Relaxed structures: Sn2Si3C4Ge

Hydrostatic pressure was applied to Sn2Si3C4Ge. The atoms and the lattice relaxed at each pressure.

Sn2Si3C4Ge (R3m), relaxed in r2SCAN (our DFT code):
{"group": "R3m", "cell": {"a": 3.417, "c": 42.994}, "sites": [["C", "3a", 0, 0, 0.0018], ["C", "3a", 0, 0, 0.1288], ["C", "3a", 0, 0, 0.4056], ["C", "3a", 0, 0, 0.8655], ["Ge", "3a", 0, 0, 0.601], ["Si", "3a", 0, 0, 0.4489], ["Si", "3a", 0, 0, 0.6561], ["Si", "3a", 0, 0, 0.9087], ["Sn", "3a", 0, 0, 0.0535], ["Sn", "3a", 0, 0, 0.18]]}

Sn2Si3C4Ge (R3m), relaxed in PBEsol (our DFT code):
{"group": "R3m", "cell": {"a": 3.404, "c": 43.006}, "sites": [["C", "3a", 0, 0, 0.0019], ["C", "3a", 0, 0, 0.1286], ["C", "3a", 0, 0, 0.4056], ["C", "3a", 0, 0, 0.8653], ["Ge", "3a", 0, 0, 0.6014], ["Si", "3a", 0, 0, 0.449], ["Si", "3a", 0, 0, 0.6565], ["Si", "3a", 0, 0, 0.9085], ["Sn", "3a", 0, 0, 0.0535], ["Sn", "3a", 0, 0, 0.1797]]}

Sn2Si3C4Ge (R3m), relaxed in optB88-vdW (VASP):
{"group": "R3m", "cell": {"a": 3.45, "c": 43.457}, "sites": [["C", "3a", 0, 0, 0.0018], ["C", "3a", 0, 0, 0.1286], ["C", "3a", 0, 0, 0.4058], ["C", "3a", 0, 0, 0.8656], ["Ge", "3a", 0, 0, 0.601], ["Si", "3a", 0, 0, 0.4489], ["Si", "3a", 0, 0, 0.6563], ["Si", "3a", 0, 0, 0.9085], ["Sn", "3a", 0, 0, 0.0536], ["Sn", "3a", 0, 0, 0.1799]]}

Sn2Si3C4Ge (R3m), relaxed in MS-PBEl (VASP):
{"group": "R3m", "cell": {"a": 3.424, "c": 43.194}, "sites": [["C", "3a", 0, 0, 0.0016], ["C", "3a", 0, 0, 0.1286], ["C", "3a", 0, 0, 0.4057], ["C", "3a", 0, 0, 0.8657], ["Ge", "3a", 0, 0, 0.6012], ["Si", "3a", 0, 0, 0.449], ["Si", "3a", 0, 0, 0.6561], ["Si", "3a", 0, 0, 0.9089], ["Sn", "3a", 0, 0, 0.0534], ["Sn", "3a", 0, 0, 0.18]]}

Sn2Si3C4Ge (R3m), relaxed in r2SCAN+SOC (our DFT code):
{"group": "R3m", "cell": {"a": 3.417, "c": 42.991}, "sites": [["C", "3a", 0, 0, 0.1345], ["C", "3a", 0, 0, 0.5944], ["C", "3a", 0, 0, 0.8712], ["C", "3a", 0, 0, 0.9982], ["Ge", "3a", 0, 0, 0.399], ["Si", "3a", 0, 0, 0.0913], ["Si", "3a", 0, 0, 0.3439], ["Si", "3a", 0, 0, 0.5511], ["Sn", "3a", 0, 0, 0.82], ["Sn", "3a", 0, 0, 0.9464]]}

Sn2Si3C4Ge (R3m), relaxed in HSE06 (our DFT code):
{"group": "R3m", "cell": {"a": 3.406, "c": 42.928}, "sites": [["C", "3a", 0, 0, 0.1348], ["C", "3a", 0, 0, 0.5945], ["C", "3a", 0, 0, 0.8712], ["C", "3a", 0, 0, 0.9979], ["Ge", "3a", 0, 0, 0.3988], ["Si", "3a", 0, 0, 0.0916], ["Si", "3a", 0, 0, 0.3436], ["Si", "3a", 0, 0, 0.5511], ["Sn", "3a", 0, 0, 0.8201], ["Sn", "3a", 0, 0, 0.9463]]}

Sn2Si3C4Ge (R3m), relaxed in HSEsol (our DFT code):
{"group": "R3m", "cell": {"a": 3.387, "c": 42.72}, "sites": [["C", "3a", 0, 0, 0.1349], ["C", "3a", 0, 0, 0.5945], ["C", "3a", 0, 0, 0.8712], ["C", "3a", 0, 0, 0.9979], ["Ge", "3a", 0, 0, 0.3987], ["Si", "3a", 0, 0, 0.0916], ["Si", "3a", 0, 0, 0.3435], ["Si", "3a", 0, 0, 0.551], ["Sn", "3a", 0, 0, 0.8202], ["Sn", "3a", 0, 0, 0.9464]]}

Sn2Si3C4Ge (R3m), relaxed in LDA (CP2K):
{"group": "R3m", "cell": {"a": 3.368, "c": 42.457}, "sites": [["C", "3a", 0, 0, 0.135], ["C", "3a", 0, 0, 0.5947], ["C", "3a", 0, 0, 0.8711], ["C", "3a", 0, 0, 0.9979], ["Ge", "3a", 0, 0, 0.3989], ["Si", "3a", 0, 0, 0.0915], ["Si", "3a", 0, 0, 0.3436], ["Si", "3a", 0, 0, 0.5509], ["Sn", "3a", 0, 0, 0.8201], ["Sn", "3a", 0, 0, 0.9464]]}

Sn2Si3C4Ge (R3m), at 1.5 GPa, relaxed in r2SCAN (our DFT code):
{"group": "R3m", "cell": {"a": 3.405, "c": 42.868}, "sites": [["C", "3a", 0, 0, 0.1345], ["C", "3a", 0, 0, 0.5944], ["C", "3a", 0, 0, 0.8713], ["C", "3a", 0, 0, 0.9982], ["Ge", "3a", 0, 0, 0.3989], ["Si", "3a", 0, 0, 0.0913], ["Si", "3a", 0, 0, 0.3438], ["Si", "3a", 0, 0, 0.551], ["Sn", "3a", 0, 0, 0.8201], ["Sn", "3a", 0, 0, 0.9465]]}

Sn2Si3C4Ge (R3m), at 1.5 GPa, relaxed in PBEsol (our DFT code):
{"group": "R3m", "cell": {"a": 3.39, "c": 42.893}, "sites": [["C", "3a", 0, 0, 0.1347], ["C", "3a", 0, 0, 0.5944], ["C", "3a", 0, 0, 0.8714], ["C", "3a", 0, 0, 0.9981], ["Ge", "3a", 0, 0, 0.3984], ["Si", "3a", 0, 0, 0.0916], ["Si", "3a", 0, 0, 0.3434], ["Si", "3a", 0, 0, 0.551], ["Sn", "3a", 0, 0, 0.8204], ["Sn", "3a", 0, 0, 0.9465]]}

Sn2Si3C4Ge (R3m), at 1.5 GPa, relaxed in r2SCAN+SOC (our DFT code):
{"group": "R3m", "cell": {"a": 3.404, "c": 42.866}, "sites": [["C", "3a", 0, 0, 0.0018], ["C", "3a", 0, 0, 0.1287], ["C", "3a", 0, 0, 0.4056], ["C", "3a", 0, 0, 0.8655], ["Ge", "3a", 0, 0, 0.6011], ["Si", "3a", 0, 0, 0.449], ["Si", "3a", 0, 0, 0.6562], ["Si", "3a", 0, 0, 0.9087], ["Sn", "3a", 0, 0, 0.0535], ["Sn", "3a", 0, 0, 0.1799]]}

Sn2Si3C4Ge (R3m), at 1.5 GPa, relaxed in HSE06 (our DFT code):
{"group": "R3m", "cell": {"a": 3.394, "c": 42.809}, "sites": [["C", "3a", 0, 0, 0.0021], ["C", "3a", 0, 0, 0.1287], ["C", "3a", 0, 0, 0.4055], ["C", "3a", 0, 0, 0.8652], ["Ge", "3a", 0, 0, 0.6012], ["Si", "3a", 0, 0, 0.4489], ["Si", "3a", 0, 0, 0.6564], ["Si", "3a", 0, 0, 0.9084], ["Sn", "3a", 0, 0, 0.0536], ["Sn", "3a", 0, 0, 0.1798]]}

Sn2Si3C4Ge (R3m), at 1.5 GPa, relaxed in HSEsol (our DFT code):
{"group": "R3m", "cell": {"a": 3.375, "c": 42.602}, "sites": [["C", "3a", 0, 0, 0.0021], ["C", "3a", 0, 0, 0.1287], ["C", "3a", 0, 0, 0.4055], ["C", "3a", 0, 0, 0.8651], ["Ge", "3a", 0, 0, 0.6013], ["Si", "3a", 0, 0, 0.449], ["Si", "3a", 0, 0, 0.6565], ["Si", "3a", 0, 0, 0.9084], ["Sn", "3a", 0, 0, 0.0536], ["Sn", "3a", 0, 0, 0.1798]]}

Sn2Si3C4Ge (R3m), at 1.5 GPa, relaxed in LDA (CP2K):
{"group": "R3m", "cell": {"a": 3.356, "c": 42.339}, "sites": [["C", "3a", 0, 0, 0.0021], ["C", "3a", 0, 0, 0.1289], ["C", "3a", 0, 0, 0.4053], ["C", "3a", 0, 0, 0.865], ["Ge", "3a", 0, 0, 0.6012], ["Si", "3a", 0, 0, 0.4491], ["Si", "3a", 0, 0, 0.6564], ["Si", "3a", 0, 0, 0.9085], ["Sn", "3a", 0, 0, 0.0536], ["Sn", "3a", 0, 0, 0.1799]]}

Sn2Si3C4Ge (R3m), at 3 GPa, relaxed in r2SCAN (our DFT code):
{"group": "R3m", "cell": {"a": 3.393, "c": 42.749}, "sites": [["C", "3a", 0, 0, 0.0018], ["C", "3a", 0, 0, 0.1287], ["C", "3a", 0, 0, 0.4056], ["C", "3a", 0, 0, 0.8655], ["Ge", "3a", 0, 0, 0.6012], ["Si", "3a", 0, 0, 0.449], ["Si", "3a", 0, 0, 0.6562], ["Si", "3a", 0, 0, 0.9087], ["Sn", "3a", 0, 0, 0.0535], ["Sn", "3a", 0, 0, 0.1799]]}

Sn2Si3C4Ge (R3m), at 3 GPa, relaxed in PBEsol (our DFT code):
{"group": "R3m", "cell": {"a": 3.377, "c": 42.79}, "sites": [["C", "3a", 0, 0, 0.0019], ["C", "3a", 0, 0, 0.1285], ["C", "3a", 0, 0, 0.4056], ["C", "3a", 0, 0, 0.8653], ["Ge", "3a", 0, 0, 0.6017], ["Si", "3a", 0, 0, 0.449], ["Si", "3a", 0, 0, 0.6566], ["Si", "3a", 0, 0, 0.9084], ["Sn", "3a", 0, 0, 0.0534], ["Sn", "3a", 0, 0, 0.1795]]}

Sn2Si3C4Ge (R3m), at 3 GPa, relaxed in r2SCAN+SOC (our DFT code):
{"group": "R3m", "cell": {"a": 3.392, "c": 42.747}, "sites": [["C", "3a", 0, 0, 0.0018], ["C", "3a", 0, 0, 0.1287], ["C", "3a", 0, 0, 0.4056], ["C", "3a", 0, 0, 0.8655], ["Ge", "3a", 0, 0, 0.6012], ["Si", "3a", 0, 0, 0.449], ["Si", "3a", 0, 0, 0.6562], ["Si", "3a", 0, 0, 0.9087], ["Sn", "3a", 0, 0, 0.0535], ["Sn", "3a", 0, 0, 0.1799]]}

Sn2Si3C4Ge (R3m), at 3 GPa, relaxed in HSE06 (our DFT code):
{"group": "R3m", "cell": {"a": 3.382, "c": 42.694}, "sites": [["C", "3a", 0, 0, 0.1348], ["C", "3a", 0, 0, 0.5945], ["C", "3a", 0, 0, 0.8713], ["C", "3a", 0, 0, 0.998], ["Ge", "3a", 0, 0, 0.3987], ["Si", "3a", 0, 0, 0.0916], ["Si", "3a", 0, 0, 0.3435], ["Si", "3a", 0, 0, 0.551], ["Sn", "3a", 0, 0, 0.8202], ["Sn", "3a", 0, 0, 0.9464]]}

Sn2Si3C4Ge (R3m), at 3 GPa, relaxed in HSEsol (our DFT code):
{"group": "R3m", "cell": {"a": 3.364, "c": 42.495}, "sites": [["C", "3a", 0, 0, 0.1349], ["C", "3a", 0, 0, 0.5945], ["C", "3a", 0, 0, 0.8713], ["C", "3a", 0, 0, 0.9979], ["Ge", "3a", 0, 0, 0.3986], ["Si", "3a", 0, 0, 0.0915], ["Si", "3a", 0, 0, 0.3435], ["Si", "3a", 0, 0, 0.551], ["Sn", "3a", 0, 0, 0.8203], ["Sn", "3a", 0, 0, 0.9465]]}

Sn2Si3C4Ge (R3m), at 3 GPa, relaxed in LDA (CP2K):
{"group": "R3m", "cell": {"a": 3.345, "c": 42.227}, "sites": [["C", "3a", 0, 0, 0.135], ["C", "3a", 0, 0, 0.5947], ["C", "3a", 0, 0, 0.8711], ["C", "3a", 0, 0, 0.9979], ["Ge", "3a", 0, 0, 0.3987], ["Si", "3a", 0, 0, 0.0915], ["Si", "3a", 0, 0, 0.3435], ["Si", "3a", 0, 0, 0.5509], ["Sn", "3a", 0, 0, 0.8202], ["Sn", "3a", 0, 0, 0.9464]]}

Sn2Si3C4Ge (R3m), at 4.5 GPa, relaxed in r2SCAN (our DFT code):
{"group": "R3m", "cell": {"a": 3.381, "c": 42.634}, "sites": [["C", "3a", 0, 0, 0.1345], ["C", "3a", 0, 0, 0.5944], ["C", "3a", 0, 0, 0.8713], ["C", "3a", 0, 0, 0.9983], ["Ge", "3a", 0, 0, 0.3987], ["Si", "3a", 0, 0, 0.0913], ["Si", "3a", 0, 0, 0.3438], ["Si", "3a", 0, 0, 0.551], ["Sn", "3a", 0, 0, 0.8201], ["Sn", "3a", 0, 0, 0.9466]]}

Sn2Si3C4Ge (R3m), at 4.5 GPa, relaxed in PBEsol (our DFT code):
{"group": "R3m", "cell": {"a": 3.364, "c": 42.696}, "sites": [["C", "3a", 0, 0, 0.0018], ["C", "3a", 0, 0, 0.1285], ["C", "3a", 0, 0, 0.4056], ["C", "3a", 0, 0, 0.8653], ["Ge", "3a", 0, 0, 0.6019], ["Si", "3a", 0, 0, 0.449], ["Si", "3a", 0, 0, 0.6567], ["Si", "3a", 0, 0, 0.9083], ["Sn", "3a", 0, 0, 0.0534], ["Sn", "3a", 0, 0, 0.1794]]}

Sn2Si3C4Ge (R3m), at 4.5 GPa, relaxed in r2SCAN+SOC (our DFT code):
{"group": "R3m", "cell": {"a": 3.381, "c": 42.633}, "sites": [["C", "3a", 0, 0, 0.1345], ["C", "3a", 0, 0, 0.5944], ["C", "3a", 0, 0, 0.8713], ["C", "3a", 0, 0, 0.9983], ["Ge", "3a", 0, 0, 0.3987], ["Si", "3a", 0, 0, 0.0913], ["Si", "3a", 0, 0, 0.3438], ["Si", "3a", 0, 0, 0.551], ["Sn", "3a", 0, 0, 0.8201], ["Sn", "3a", 0, 0, 0.9466]]}

Sn2Si3C4Ge (R3m), at 4.5 GPa, relaxed in HSE06 (our DFT code):
{"group": "R3m", "cell": {"a": 3.371, "c": 42.584}, "sites": [["C", "3a", 0, 0, 0.1348], ["C", "3a", 0, 0, 0.5945], ["C", "3a", 0, 0, 0.8713], ["C", "3a", 0, 0, 0.998], ["Ge", "3a", 0, 0, 0.3986], ["Si", "3a", 0, 0, 0.0916], ["Si", "3a", 0, 0, 0.3435], ["Si", "3a", 0, 0, 0.551], ["Sn", "3a", 0, 0, 0.8203], ["Sn", "3a", 0, 0, 0.9465]]}

Sn2Si3C4Ge (R3m), at 4.5 GPa, relaxed in HSEsol (our DFT code):
{"group": "R3m", "cell": {"a": 3.354, "c": 42.39}, "sites": [["C", "3a", 0, 0, 0.002], ["C", "3a", 0, 0, 0.1287], ["C", "3a", 0, 0, 0.4055], ["C", "3a", 0, 0, 0.8652], ["Ge", "3a", 0, 0, 0.6015], ["Si", "3a", 0, 0, 0.449], ["Si", "3a", 0, 0, 0.6565], ["Si", "3a", 0, 0, 0.9085], ["Sn", "3a", 0, 0, 0.0535], ["Sn", "3a", 0, 0, 0.1797]]}

Sn2Si3C4Ge (R3m), at 4.5 GPa, relaxed in LDA (CP2K):
{"group": "R3m", "cell": {"a": 3.334, "c": 42.122}, "sites": [["C", "3a", 0, 0, 0.135], ["C", "3a", 0, 0, 0.5947], ["C", "3a", 0, 0, 0.8711], ["C", "3a", 0, 0, 0.9979], ["Ge", "3a", 0, 0, 0.3986], ["Si", "3a", 0, 0, 0.0915], ["Si", "3a", 0, 0, 0.3435], ["Si", "3a", 0, 0, 0.5509], ["Sn", "3a", 0, 0, 0.8202], ["Sn", "3a", 0, 0, 0.9465]]}

Sn2Si3C4Ge (R3m), at 6 GPa, relaxed in r2SCAN (our DFT code):
{"group": "R3m", "cell": {"a": 3.37, "c": 42.526}, "sites": [["C", "3a", 0, 0, 0.1345], ["C", "3a", 0, 0, 0.5944], ["C", "3a", 0, 0, 0.8713], ["C", "3a", 0, 0, 0.9983], ["Ge", "3a", 0, 0, 0.3986], ["Si", "3a", 0, 0, 0.0913], ["Si", "3a", 0, 0, 0.3438], ["Si", "3a", 0, 0, 0.551], ["Sn", "3a", 0, 0, 0.8202], ["Sn", "3a", 0, 0, 0.9466]]}

Sn2Si3C4Ge (R3m), at 6 GPa, relaxed in PBEsol (our DFT code):
{"group": "R3m", "cell": {"a": 3.351, "c": 42.611}, "sites": [["C", "3a", 0, 0, 0.1347], ["C", "3a", 0, 0, 0.5944], ["C", "3a", 0, 0, 0.8715], ["C", "3a", 0, 0, 0.9982], ["Ge", "3a", 0, 0, 0.398], ["Si", "3a", 0, 0, 0.0917], ["Si", "3a", 0, 0, 0.3432], ["Si", "3a", 0, 0, 0.551], ["Sn", "3a", 0, 0, 0.8206], ["Sn", "3a", 0, 0, 0.9467]]}

Sn2Si3C4Ge (R3m), at 6 GPa, relaxed in optB88-vdW (VASP):
{"group": "R3m", "cell": {"a": 3.395, "c": 42.96}, "sites": [["C", "3a", 0, 0, 0.0017], ["C", "3a", 0, 0, 0.1284], ["C", "3a", 0, 0, 0.4058], ["C", "3a", 0, 0, 0.8656], ["Ge", "3a", 0, 0, 0.6015], ["Si", "3a", 0, 0, 0.449], ["Si", "3a", 0, 0, 0.6564], ["Si", "3a", 0, 0, 0.9085], ["Sn", "3a", 0, 0, 0.0534], ["Sn", "3a", 0, 0, 0.1797]]}

Sn2Si3C4Ge (R3m), at 6 GPa, relaxed in MS-PBEl (VASP):
{"group": "R3m", "cell": {"a": 3.375, "c": 42.704}, "sites": [["C", "3a", 0, 0, 0.0015], ["C", "3a", 0, 0, 0.1285], ["C", "3a", 0, 0, 0.4057], ["C", "3a", 0, 0, 0.8657], ["Ge", "3a", 0, 0, 0.6015], ["Si", "3a", 0, 0, 0.4491], ["Si", "3a", 0, 0, 0.6561], ["Si", "3a", 0, 0, 0.9088], ["Sn", "3a", 0, 0, 0.0532], ["Sn", "3a", 0, 0, 0.1798]]}

Sn2Si3C4Ge (R3m), at 6 GPa, relaxed in r2SCAN+SOC (our DFT code):
{"group": "R3m", "cell": {"a": 3.37, "c": 42.524}, "sites": [["C", "3a", 0, 0, 0.1345], ["C", "3a", 0, 0, 0.5944], ["C", "3a", 0, 0, 0.8713], ["C", "3a", 0, 0, 0.9983], ["Ge", "3a", 0, 0, 0.3986], ["Si", "3a", 0, 0, 0.0913], ["Si", "3a", 0, 0, 0.3438], ["Si", "3a", 0, 0, 0.551], ["Sn", "3a", 0, 0, 0.8202], ["Sn", "3a", 0, 0, 0.9466]]}

Sn2Si3C4Ge (R3m), at 6 GPa, relaxed in HSE06 (our DFT code):
{"group": "R3m", "cell": {"a": 3.361, "c": 42.478}, "sites": [["C", "3a", 0, 0, 0.1348], ["C", "3a", 0, 0, 0.5945], ["C", "3a", 0, 0, 0.8713], ["C", "3a", 0, 0, 0.998], ["Ge", "3a", 0, 0, 0.3985], ["Si", "3a", 0, 0, 0.0915], ["Si", "3a", 0, 0, 0.3435], ["Si", "3a", 0, 0, 0.551], ["Sn", "3a", 0, 0, 0.8203], ["Sn", "3a", 0, 0, 0.9465]]}

Sn2Si3C4Ge (R3m), at 6 GPa, relaxed in HSEsol (our DFT code):
{"group": "R3m", "cell": {"a": 3.343, "c": 42.288}, "sites": [["C", "3a", 0, 0, 0.1348], ["C", "3a", 0, 0, 0.5945], ["C", "3a", 0, 0, 0.8713], ["C", "3a", 0, 0, 0.998], ["Ge", "3a", 0, 0, 0.3984], ["Si", "3a", 0, 0, 0.0915], ["Si", "3a", 0, 0, 0.3435], ["Si", "3a", 0, 0, 0.551], ["Sn", "3a", 0, 0, 0.8203], ["Sn", "3a", 0, 0, 0.9466]]}

Sn2Si3C4Ge (R3m), at 6 GPa, relaxed in LDA (CP2K):
{"group": "R3m", "cell": {"a": 3.323, "c": 42.023}, "sites": [["C", "3a", 0, 0, 0.0021], ["C", "3a", 0, 0, 0.1288], ["C", "3a", 0, 0, 0.4053], ["C", "3a", 0, 0, 0.865], ["Ge", "3a", 0, 0, 0.6015], ["Si", "3a", 0, 0, 0.4491], ["Si", "3a", 0, 0, 0.6565], ["Si", "3a", 0, 0, 0.9084], ["Sn", "3a", 0, 0, 0.0535], ["Sn", "3a", 0, 0, 0.1797]]}
